Crystal record: VAg3Au (Cmcm)

This crystal was derived from VAu4 (I4/mmm) by replacing 75% of the Au by Ag in an ordered pattern.

Structure relaxed by r2SCAN in our DFT code. Relaxed separately: PBEsol (our DFT code), the machine-learned potential SevenNet-0 and BEEF-vdW (VASP).

Computing times, on virtual CPUs of a shared AMD EPYC server
Method | k-points | One run
r2SCAN (our DFT code) | 7×7×7 | 2 min on 1 CPU
PBEsol (our DFT code) | 7×7×7 | 81 s on 1 CPU
BEEF-vdW (VASP) | 7×7×7 | not given
SevenNet-0 | n/a | under 1 s on 1 CPU
One run is the wall time to compute the 10-atom cell from scratch, at fixed geometry with those k-points, plus any analysis of its bands, orbitals and charges, which differs between methods.

The properties listed below are for a state without spin. A further run found that under PBEsol a magnetic state lies lower, so the missing moment comes from the set-up and isn't that functional's prediction. Bulk VAg3Au was computed without spin, since parallel spins gain little or nothing in it. At its relaxed geometry under PBEsol, an antiparallel start keeps its moments and ends about 45 meV per magnetic atom lower, so the moment, gap and stability given are not the ground state's. BEEF-vdW is a GGA with nonlocal correlation for dispersion forces, fitted with surface chemistry in mind. The density of states is a broadened average over interpolated bands, and can be 20% or more from the value at the Fermi level itself.

data_VAg3Au
_symmetry_space_group_name_H-M 'Cmcm'
_symmetry_Int_Tables_number 63
_cell_length_a 3.937
_cell_length_b 21.27
_cell_length_c 3.94
_cell_angle_alpha 90
_cell_angle_beta 90
_cell_angle_gamma 90
loop_
_atom_site_label
_atom_site_fract_x
_atom_site_fract_y
_atom_site_fract_z
V1 0 0.2497 0.75
Ag1 0 0.5513 0.25
Au1 0 0.052 0.75
Ag2 0 0.3455 0.25
Ag3 0 0.1542 0.25

At 0 K, r2SCAN finds no imaginary vibration at the zone centre, though SevenNet-0 finds it unstable, with imaginary vibration in a supercell of 40 atoms (down to 32i cm⁻¹). In r2SCAN it is unstable against its elements, as long as it has no moment.

Property | r2SCAN | PBEsol | SevenNet-0 | BEEF-vdW
Formation energy (eV/atom) | 0.182 | 0.159 | 0.169 | 0.206
Volume per atom (Å³) | 16.50 | 15.97 | 17.04 | 17.47
Bulk modulus (GPa) | n/a | 148 | 119 | n/a
Density of states within 0.4 eV of E_F (states/eV per atom) | 0.69 | 0.71 | n/a | 0.79
Shear modulus (GPa) | n/a | 40 | 29 | n/a
Debye temperature from elasticity (K) | n/a | 244 | 212 | n/a

It has no band gap in r2SCAN, and the states at the Fermi level are mainly V d.